Relaxed structures: Al4TeSeS2

In a sheet of Al4TeSeS2, a fraction x of the Al atoms was replaced by Ga. Every composition used one cell of 16 atoms with 8 of these sites, and the atoms and the in-plane lattice relaxed.

A sheet of Al7GaTe2Se2S4, relaxed in PBE:
16
Lattice="6.4999 3.775 0 -6.4999 3.775 0 0 0 18.1495" pbc="T T F"
Se -0.105 3.767 6.507
Se 6.395 3.783 6.507
S 3.131 5.662 6.636
S 3.131 1.887 6.657
Al -1.235 5.662 7.601
Al -1.253 1.887 7.663
Al -4.39 3.764 7.669
Al 2.109 3.786 7.669
Ga -1.243 5.662 10.118
Al -1.288 1.887 10.245
Al -4.365 3.786 10.255
Al 2.134 3.764 10.255
S 3.142 1.887 11.215
S 3.121 5.662 11.236
Te -0.13 3.788 11.64
Te 6.37 3.762 11.64

A sheet of Al3Ga5Te2Se2S4, relaxed in PBE:
16
Lattice="6.5434 3.806 0 -6.5434 3.806 0 0 0 18.0732" pbc="T T F"
Se -0.125 3.806 6.486
Se 6.419 3.806 6.489
S 3.172 1.905 6.64
S 3.172 5.707 6.64
Al 2.118 3.806 7.489
Ga -4.461 3.806 7.638
Ga -1.208 1.896 7.733
Ga -1.208 5.716 7.733
Ga 2.125 3.806 10.011
Ga -4.407 3.806 10.116
Al -1.308 1.917 10.247
Al -1.308 5.695 10.247
S 3.139 1.907 11.147
S 3.139 5.705 11.147
Te -0.071 3.806 11.584
Te 6.44 3.806 11.583

A sheet of AlGa7Te2Se2S4, relaxed in PBE:
16
Lattice="6.5543 3.81 0 -6.5543 3.81 0 0 0 18.035" pbc="T T F"
Se -0.116 3.798 6.475
Se 6.439 3.822 6.475
S 3.17 1.905 6.628
S 3.175 5.715 6.623
Ga -4.447 3.801 7.62
Ga 2.108 3.819 7.62
Ga -1.22 5.715 7.627
Ga -1.232 1.905 7.712
Ga -4.425 3.827 10.095
Ga 2.129 3.793 10.095
Ga -1.269 5.715 10.096
Al -1.309 1.905 10.221
S 3.169 1.905 11.12
S 3.146 5.715 11.129
Te -0.11 3.822 11.55
Te 6.445 3.798 11.55
